Relaxed structures: Fe3NiN

In Fe3NiN, one Ni atom in 8 was replaced by Co, Cu or Pd. All runs used one cell of 40 atoms, in which the atoms and the lattice relaxed.

Fe3NiN (Pm-3m), spin-polarized, relaxed in PBEsol:
{"group": "Pm-3m", "cell": {"a": 3.7}, "sites": [["Fe", "3c", 0, 0.5, 0.5], ["N", "1b", 0.5, 0.5, 0.5], ["Ni", "1a", 0, 0, 0]]}

Fe3NiN (Pm-3m), spin-polarized, relaxed in r2SCAN:
{"group": "Pm-3m", "cell": {"a": 3.768}, "sites": [["Fe", "3c", 0, 0.5, 0.5], ["N", "1b", 0.5, 0.5, 0.5], ["Ni", "1a", 0, 0, 0]]}

Co substituting for Ni in Fe3NiN (Pm-3m), 1 in 8, spin-polarized, relaxed in PBEsol:
{"group": "Pm-3m", "cell": {"a": 7.401}, "sites": [["Co", "1a", 0, 0, 0], ["Fe", "12i", 0, 0.2492, 0.2492], ["Fe", "12j", 0.2505, 0.2505, 0.5], ["N", "8g", 0.25, 0.25, 0.25], ["Ni", "1b", 0.5, 0.5, 0.5], ["Ni", "3c", 0, 0.5, 0.5], ["Ni", "3d", 0, 0, 0.5]]}

Co substituting for Ni in Fe3NiN (Pm-3m), 1 in 8, spin-polarized, relaxed in r2SCAN:
{"group": "Pm-3m", "cell": {"a": 7.536}, "sites": [["Co", "1a", 0, 0, 0], ["Fe", "12i", 0, 0.2493, 0.2493], ["Fe", "12j", 0.2495, 0.2495, 0.5], ["N", "8g", 0.2502, 0.2502, 0.2502], ["Ni", "1b", 0.5, 0.5, 0.5], ["Ni", "3c", 0, 0.5, 0.5], ["Ni", "3d", 0, 0, 0.5]]}

Cu substituting for Ni in Fe3NiN (Pm-3m), 1 in 8, spin-polarized, relaxed in PBEsol:
{"group": "Pm-3m", "cell": {"a": 7.379}, "sites": [["Cu", "1a", 0, 0, 0], ["Fe", "12i", 0, 0.2551, 0.2551], ["Fe", "12j", 0.25, 0.25, 0.5], ["N", "8g", 0.2494, 0.2494, 0.2494], ["Ni", "1b", 0.5, 0.5, 0.5], ["Ni", "3c", 0, 0.5, 0.5], ["Ni", "3d", 0, 0, 0.5]]}

Cu substituting for Ni in Fe3NiN (Pm-3m), 1 in 8, spin-polarized, relaxed in r2SCAN (doubtful):
{"group": "Pm-3m", "cell": {"a": 7.54}, "sites": [["Cu", "1a", 0, 0, 0], ["Fe", "12i", 0, 0.2512, 0.2512], ["Fe", "12j", 0.2498, 0.2498, 0.5], ["N", "8g", 0.2495, 0.2495, 0.2495], ["Ni", "1b", 0.5, 0.5, 0.5], ["Ni", "3c", 0, 0.5, 0.5], ["Ni", "3d", 0, 0, 0.5]]}

Pd substituting for Ni in Fe3NiN (Pm-3m), 1 in 8, spin-polarized, relaxed in PBEsol:
{"group": "Pm-3m", "cell": {"a": 7.4}, "sites": [["Fe", "12i", 0, 0.2587, 0.2587], ["Fe", "12j", 0.2524, 0.2524, 0.5], ["N", "8g", 0.2494, 0.2494, 0.2494], ["Ni", "1b", 0.5, 0.5, 0.5], ["Ni", "3c", 0, 0.5, 0.5], ["Ni", "3d", 0, 0, 0.5], ["Pd", "1a", 0, 0, 0]]}

Pd substituting for Ni in Fe3NiN (Pm-3m), 1 in 8, spin-polarized, relaxed in r2SCAN (doubtful):
{"group": "Pm-3m", "cell": {"a": 7.555}, "sites": [["Fe", "12i", 0, 0.2549, 0.2549], ["Fe", "12j", 0.2517, 0.2517, 0.5], ["N", "8g", 0.2499, 0.2499, 0.2499], ["Ni", "1b", 0.5, 0.5, 0.5], ["Ni", "3c", 0, 0.5, 0.5], ["Ni", "3d", 0, 0, 0.5], ["Pd", "1a", 0, 0, 0]]}
